Relaxed structures: Ca3SiO

The amount of Ti in Ca3SiO was varied, by putting it in place of one Ca atom (11-fold site) in cells of 20 and 10 atoms. In each cell the atoms and the lattice relaxed.

Ti substituting for Ca (11-fold site) in Ca3SiO (Imma), 8.33% Ti, spin-polarized, relaxed in r2SCAN:
20
Lattice="6.6603 0 0.0157 -0.016 0 -6.6661 0 9.1086 0" pbc="T T T"
Si 3.56 2.27 -6.654
O 6.627 0.192 -6.629
O 6.627 4.349 -6.629
Si 3.269 6.825 -6.648
Ti 6.345 2.27 -6.297
Ca 1.621 0.018 -4.966
Ca 1.621 4.523 -4.966
Ca 4.949 4.834 -4.994
Ca 4.949 8.815 -4.994
Si -0.009 2.27 -3.573
Ca 3.565 2.27 -3.633
O 3.314 0.017 -3.317
O 3.314 4.524 -3.317
Si 6.635 6.825 -3.295
Ca 3.098 6.825 -3.041
Ca 5.005 0.108 -1.66
Ca 5.005 4.433 -1.66
Ca 1.665 0.428 -1.616
Ca 1.665 4.113 -1.616
Ca 0.202 6.825 -0.253

Ti substituting for Ca (11-fold site) in Ca3SiO (Imma), 16.7% Ti, spin-polarized, relaxed in r2SCAN:
10
Lattice="-6.644 0 0.0081 -3.3176 4.4446 -3.3179 3.3264 -4.4446 -3.3261" pbc="T T T"
Ca -4.973 -0.389 -4.941
Ca -1.649 0.005 -4.942
Ca -3.624 2.227 -3.591
Si -6.658 2.227 -3.511
O -3.335 -4.324 -3.302
Si -0.226 -2.217 -3.307
O -3.335 -0.111 -3.302
Ti -2.984 -2.217 -2.952
Ca -4.975 0.005 -1.616
Ca -1.656 0.399 -1.623

Ti substituting for Ca (11-fold site) in Ca3SiO (Imma), 16.7% Ti, spin-polarized, relaxed in PBEsol:
10
Lattice="-6.6391 0 0.0208 -3.3089 4.3143 -3.3093 3.3303 -4.3143 -3.3301" pbc="T T T"
Ca -1.654 0.005 -4.951
Ca -4.956 -0.4 -4.924
Si -6.615 2.162 -3.561
Ca -3.613 2.162 -3.58
O -3.31 -4.14 -3.277
Si -0.284 -2.152 -3.274
O -3.31 -0.165 -3.277
Ti -2.954 -2.152 -2.921
Ca -4.984 0.005 -1.621
Ca -1.647 0.41 -1.614
